Relaxed structures: SrBaTi2O6

Biaxial strain was applied to SrBaTi2O6 in the (001) plane. Positive strain is tensile. The atoms and the rest of the lattice relaxed, so that the only stress is the imposed one.

SrBaTi2O6 (P4/mmm), -2% biaxial strain in the (001) plane, relaxed in PBEsol:
{"group": "P4/mmm", "cell": {"a": 3.853, "c": 7.966}, "sites": [["Ba", "1b", 0, 0, 0.5], ["O", "1c", 0.5, 0.5, 0], ["O", "1d", 0.5, 0.5, 0.5], ["O", "4i", 0, 0.5, 0.2423], ["Sr", "1a", 0, 0, 0], ["Ti", "2h", 0.5, 0.5, 0.2451]]}

SrBaTi2O6 (P4/mmm), -1% biaxial strain in the (001) plane, relaxed in PBEsol:
{"group": "P4/mmm", "cell": {"a": 3.892, "c": 7.911}, "sites": [["Ba", "1b", 0, 0, 0.5], ["O", "1c", 0.5, 0.5, 0], ["O", "1d", 0.5, 0.5, 0.5], ["O", "4i", 0, 0.5, 0.2423], ["Sr", "1a", 0, 0, 0], ["Ti", "2h", 0.5, 0.5, 0.2453]]}

SrBaTi2O6 (P4/mmm), +1% biaxial strain in the (001) plane, relaxed in PBEsol:
{"group": "P4/mmm", "cell": {"a": 3.971, "c": 7.81}, "sites": [["Ba", "1b", 0, 0, 0.5], ["O", "1c", 0.5, 0.5, 0], ["O", "1d", 0.5, 0.5, 0.5], ["O", "4i", 0, 0.5, 0.2424], ["Sr", "1a", 0, 0, 0], ["Ti", "2h", 0.5, 0.5, 0.2457]]}

SrBaTi2O6 (P4/mmm), +2% biaxial strain in the (001) plane, relaxed in PBEsol:
{"group": "P4/mmm", "cell": {"a": 4.01, "c": 7.764}, "sites": [["Ba", "1b", 0, 0, 0.5], ["O", "1c", 0.5, 0.5, 0], ["O", "1d", 0.5, 0.5, 0.5], ["O", "4i", 0, 0.5, 0.2425], ["Sr", "1a", 0, 0, 0], ["Ti", "2h", 0.5, 0.5, 0.2459]]}

SrBaTi2O6 (P4/mmm), +2% biaxial strain in the (001) plane, other dimensions held, relaxed in PBEsol:
{"group": "P4/mmm", "cell": {"a": 4.01, "c": 7.859}, "sites": [["Ba", "1b", 0, 0, 0.5], ["O", "1c", 0.5, 0.5, 0], ["O", "1d", 0.5, 0.5, 0.5], ["O", "4i", 0, 0.5, 0.2425], ["Sr", "1a", 0, 0, 0], ["Ti", "2h", 0.5, 0.5, 0.2456]]}
